Monoclinic MgZrSiO5 from first principles

MgZrSiO5 was derived from MgTiSiO5 (Cc) by replacing Ti by Zr.

Method
r2SCAN: meta-GGA DFT (our DFT code), gave the structure
HSE06: hybrid DFT (VASP), at the r2SCAN geometry
PBEsol: plane-wave DFT (our DFT code), relaxed for itself

Computing times, on virtual CPUs of a shared AMD EPYC server
Method | k-points | One run
r2SCAN (our DFT code) | 5×5×4 | 89 s on 1 CPU
PBEsol (our DFT code) | 5×5×4 | 64 s on 1 CPU
TASK (VASP) | 5×5×4 | not given
B3LYP (VASP) | 3×3×2 | not given
HSE06 (VASP) | 3×3×2 | not given
HSE06+BSE (VASP) | 4×4×3 | not given
One run is the wall time to compute the 16-atom cell from scratch, at fixed geometry with those k-points, plus any analysis of its bands, orbitals and charges, which differs between methods. The time of a method with +BSE in its name includes its semilocal bands and screening, but not the run whose gap it borrows.

Properties
Band gap (eV): r2SCAN gives 4.90, HSE06 gives 6.05, PBEsol gives 4.28
Formation energy (eV/atom): r2SCAN gives −3.238, PBEsol gives −3.038
Volume per atom (Å³): r2SCAN gives 12.28, PBEsol gives 12.26
Mean static permittivity: r2SCAN gives 12.2, PBEsol gives 13.0
Bulk modulus (GPa): PBEsol gives 111
Harmonic-mean electron mass (m_e): r2SCAN gives 0.894, PBEsol gives 0.759

In r2SCAN the gap is indirect; the valence edge is mainly O p. TASK in the program VASP disagrees on the harmonic-mean electron mass, giving 2.124 m_e. Excitons were added by the Bethe-Salpeter equation (HSE06+BSE, in VASP), on PBEsol bands moved rigidly to the gap of HSE06. In tests, such excitons' binding energies lay up to 35% above those of published calculations. The ions are held still. In a polar crystal their screening weakens the real binding, at times severalfold if it is well under 1 eV. The equation's k-mesh and limited bands can put its refractive index 5% off, or 10% near the absorption edge. HSE06's gap is often 1 to 3 eV too narrow in a wide-gap crystal, and about 1 eV in a thin film, which puts the excitons too low by as much, and an index up to 15% too high. In HSE06+BSE, the lowest direct exciton's binding energy is 1.10 eV, the lowest bright exciton's energy is 5.15 eV and the mean refractive index at 589 nm is 1.92. The binding energy counts from the smallest direct gap, and that exciton is dark or weak.

Stability
At 0 K, r2SCAN finds no imaginary vibration at the zone centre.

Structure
data_MgZrSiO5
_symmetry_space_group_name_H-M 'Cc'
_symmetry_Int_Tables_number 9
_cell_length_a 7.019
_cell_length_b 8.311
_cell_length_c 7.363
_cell_angle_alpha 90
_cell_angle_beta 113.79
_cell_angle_gamma 90
loop_
_atom_site_label
_atom_site_fract_x
_atom_site_fract_y
_atom_site_fract_z
O1 0.4213 0.7387 0.2124
O2 0.3852 0.1047 0.3826
O3 0.2683 0.2083 0.9812
O4 0.2103 0.4993 0.2826
O5 0.0603 0.0588 0.5465
Mg1 0.4515 0.3311 0.4567
Si1 0.3616 0.6534 0.3821
Zr1 0.3811 0.0155 0.6424

Mg has 5 O at 1.96 to 2.18 Å; Zr has 6 O at 2.02 to 2.18 Å; Si has 4 O at 1.63 to 1.64 Å.